Relaxed structures: VNbO4

Superlattices of VNbO4 and VTaO4 were built with (001) interfaces. Each has n planes of Nb and then n of Ta, and n was varied. Each stands free: its atoms and lattice relaxed, so the two kinds of layer share one in-plane lattice. The two pure crystals are given unstrained, in the same structure.

V2TaNbO8 (P-4m2), 2 + 2 superlattice, spin-polarized, relaxed in PBEsol (VASP):
{"group": "P-4m2", "cell": {"a": 3.866, "c": 19.286}, "sites": [["Nb", "2g", 0, 0.5, 0.6244], ["O", "2e", 0, 0, 0.1443], ["O", "2e", 0, 0, 0.3558], ["O", "2f", 0.5, 0.5, 0.1066], ["O", "2f", 0.5, 0.5, 0.3952], ["O", "2g", 0, 0.5, 0.022], ["O", "2g", 0, 0.5, 0.229], ["O", "2g", 0, 0.5, 0.5207], ["O", "2g", 0, 0.5, 0.7284], ["Ta", "2g", 0, 0.5, 0.1256], ["V", "1b", 0.5, 0.5, 0], ["V", "1c", 0.5, 0.5, 0.5], ["V", "2e", 0, 0, 0.2514]]}
